Relaxed structures: SrHf3As4

One point defect at a time was put into SrHf3As4: As vacancy (next to 3 Hf and 3 Sr); As vacancy (next to 6 Hf). The perfect cell has 48 atoms. Its lattice was held, and the atoms relaxed.

SrHf3As4 (P63/mmc), relaxed in r2SCAN+D3(BJ):
{"group": "P6_3/mmc", "cell": {"a": 3.887, "c": 26.4}, "sites": [["As", "4e", 0, 0, 0.1719], ["As", "4f", "1/3", "2/3", 0.0574], ["Hf", "2a", 0, 0, 0], ["Hf", "4f", "1/3", "2/3", 0.6152], ["Sr", "2c", "1/3", "2/3", 0.25]]}

A neutral As vacancy (next to 3 Hf and 3 Sr) in SrHf3As4 (P63/mmc), 48-atom cell, relaxed in r2SCAN:
{"group": "P31m", "cell": {"a": 6.77, "c": 26.529}, "sites": [["As", "1a", 0, 0, 0.1706], ["As", "1a", 0, 0, 0.3286], ["As", "1a", 0, 0, 0.6741], ["As", "2b", "1/3", "2/3", 0.1706], ["As", "2b", "1/3", "2/3", 0.3285], ["As", "2b", "1/3", "2/3", 0.673], ["As", "2b", "1/3", "2/3", 0.8275], ["As", "3c", 0, 0.333, 0.0557], ["As", "3c", 0, 0.3332, 0.4435], ["As", "3c", 0, 0.6664, 0.5585], ["As", "3c", 0, 0.6705, 0.9407], ["Hf", "1a", 0, 0, 0.5014], ["Hf", "1a", 0, 0, 0.9974], ["Hf", "2b", "1/3", "2/3", 0.5011], ["Hf", "2b", "1/3", "2/3", 0.9983], ["Hf", "3c", 0, 0.3338, 0.6165], ["Hf", "3c", 0, 0.3504, 0.8866], ["Hf", "3c", 0, 0.6664, 0.3851], ["Hf", "3c", 0, 0.667, 0.1138], ["Sr", "3c", 0, 0.3333, 0.2498], ["Sr", "3c", 0, 0.6663, 0.7505]]}

A neutral As vacancy (next to 3 Hf and 3 Sr) in SrHf3As4 (P63/mmc), 48-atom cell, relaxed in PBEsol:
{"group": "P31m", "cell": {"a": 6.705, "c": 26.268}, "sites": [["As", "1a", 0, 0, 0.171], ["As", "1a", 0, 0, 0.3281], ["As", "1a", 0, 0, 0.6743], ["As", "2b", "1/3", "2/3", 0.1711], ["As", "2b", "1/3", "2/3", 0.3281], ["As", "2b", "1/3", "2/3", 0.6735], ["As", "2b", "1/3", "2/3", 0.827], ["As", "3c", 0, 0.333, 0.0558], ["As", "3c", 0, 0.3332, 0.4435], ["As", "3c", 0, 0.6663, 0.5586], ["As", "3c", 0, 0.6705, 0.9407], ["Hf", "1a", 0, 0, 0.5015], ["Hf", "1a", 0, 0, 0.9975], ["Hf", "2b", "1/3", "2/3", 0.5011], ["Hf", "2b", "1/3", "2/3", 0.9984], ["Hf", "3c", 0, 0.3338, 0.6162], ["Hf", "3c", 0, 0.3497, 0.8865], ["Hf", "3c", 0, 0.6664, 0.3853], ["Hf", "3c", 0, 0.6669, 0.1136], ["Sr", "3c", 0, 0.3333, 0.2497], ["Sr", "3c", 0, 0.6671, 0.7504]]}

A neutral As vacancy (next to 3 Hf and 3 Sr) in SrHf3As4 (P63/mmc), 48-atom cell, relaxed in r2SCAN+D3(BJ):
{"group": "P31m", "cell": {"a": 6.733, "c": 26.4}, "sites": [["As", "1a", 0, 0, 0.3257], ["As", "1a", 0, 0, 0.6717], ["As", "1a", 0, 0, 0.8291], ["As", "2b", "1/3", "2/3", 0.1728], ["As", "2b", "1/3", "2/3", 0.3265], ["As", "2b", "1/3", "2/3", 0.6718], ["As", "2b", "1/3", "2/3", 0.8291], ["As", "3c", 0, 0.3306, 0.0595], ["As", "3c", 0, 0.3336, 0.4413], ["As", "3c", 0, 0.6667, 0.5565], ["As", "3c", 0, 0.6672, 0.9443], ["Hf", "1a", 0, 0, 0.0028], ["Hf", "1a", 0, 0, 0.4986], ["Hf", "2b", "1/3", "2/3", 0.0018], ["Hf", "2b", "1/3", "2/3", 0.4988], ["Hf", "3c", 0, 0.3331, 0.8861], ["Hf", "3c", 0, 0.3335, 0.615], ["Hf", "3c", 0, 0.6522, 0.1139], ["Hf", "3c", 0, 0.666, 0.3833], ["Sr", "3c", 0, 0.3323, 0.2492], ["Sr", "3c", 0, 0.6667, 0.7503]]}

A neutral As vacancy (next to 6 Hf) in SrHf3As4 (P63/mmc), 48-atom cell, relaxed in r2SCAN:
{"group": "P31m", "cell": {"a": 6.77, "c": 26.529}, "sites": [["As", "1a", 0, 0, 0.558], ["As", "2b", "1/3", "2/3", 0.5577], ["As", "2b", "1/3", "2/3", 0.9428], ["As", "3c", 0, 0.3231, 0.8306], ["As", "3c", 0, 0.3327, 0.1704], ["As", "3c", 0, 0.3333, 0.3281], ["As", "3c", 0, 0.3344, 0.6725], ["As", "3c", 0, 0.6662, 0.4428], ["As", "3c", 0, 0.6692, 0.0554], ["Hf", "1a", 0, 0, 0.1116], ["Hf", "1a", 0, 0, 0.3843], ["Hf", "2b", "1/3", "2/3", 0.1148], ["Hf", "2b", "1/3", "2/3", 0.3848], ["Hf", "3c", 0, 0.3307, 0.5002], ["Hf", "3c", 0, 0.3496, 0.9999], ["Hf", "3c", 0, 0.6449, 0.885], ["Hf", "3c", 0, 0.6683, 0.616], ["Sr", "1a", 0, 0, 0.7503], ["Sr", "2b", "1/3", "2/3", 0.751], ["Sr", "3c", 0, 0.6665, 0.2493]]}

A neutral As vacancy (next to 6 Hf) in SrHf3As4 (P63/mmc), 48-atom cell, relaxed in PBEsol:
{"group": "P31m", "cell": {"a": 6.705, "c": 26.268}, "sites": [["As", "1a", 0, 0, 0.558], ["As", "2b", "1/3", "2/3", 0.5579], ["As", "2b", "1/3", "2/3", 0.9429], ["As", "3c", 0, 0.3232, 0.8301], ["As", "3c", 0, 0.3322, 0.1708], ["As", "3c", 0, 0.3332, 0.3276], ["As", "3c", 0, 0.3344, 0.6731], ["As", "3c", 0, 0.6664, 0.4428], ["As", "3c", 0, 0.6679, 0.0555], ["Hf", "1a", 0, 0, 0.1112], ["Hf", "1a", 0, 0, 0.3847], ["Hf", "2b", "1/3", "2/3", 0.1146], ["Hf", "2b", "1/3", "2/3", 0.3849], ["Hf", "3c", 0, 0.3321, 0.5003], ["Hf", "3c", 0, 0.3466, 0.9998], ["Hf", "3c", 0, 0.6461, 0.8852], ["Hf", "3c", 0, 0.6677, 0.6159], ["Sr", "1a", 0, 0, 0.7502], ["Sr", "2b", "1/3", "2/3", 0.751], ["Sr", "3c", 0, 0.6662, 0.2492]]}

A neutral As vacancy (next to 6 Hf) in SrHf3As4 (P63/mmc), 48-atom cell, relaxed in r2SCAN+D3(BJ):
{"group": "P31m", "cell": {"a": 6.733, "c": 26.4}, "sites": [["As", "1a", 0, 0, 0.4419], ["As", "2b", "1/3", "2/3", 0.0572], ["As", "2b", "1/3", "2/3", 0.4421], ["As", "3c", 0, 0.332, 0.9446], ["As", "3c", 0, 0.3338, 0.5572], ["As", "3c", 0, 0.6655, 0.327], ["As", "3c", 0, 0.6668, 0.6723], ["As", "3c", 0, 0.6676, 0.8294], ["As", "3c", 0, 0.6762, 0.1697], ["Hf", "1a", 0, 0, 0.6158], ["Hf", "1a", 0, 0, 0.8884], ["Hf", "2b", "1/3", "2/3", 0.6153], ["Hf", "2b", "1/3", "2/3", 0.8852], ["Hf", "3c", 0, 0.3316, 0.3838], ["Hf", "3c", 0, 0.353, 0.1148], ["Hf", "3c", 0, 0.6533, 0.0004], ["Hf", "3c", 0, 0.6694, 0.4997], ["Sr", "1a", 0, 0, 0.2495], ["Sr", "2b", "1/3", "2/3", 0.2489], ["Sr", "3c", 0, 0.3336, 0.7508]]}
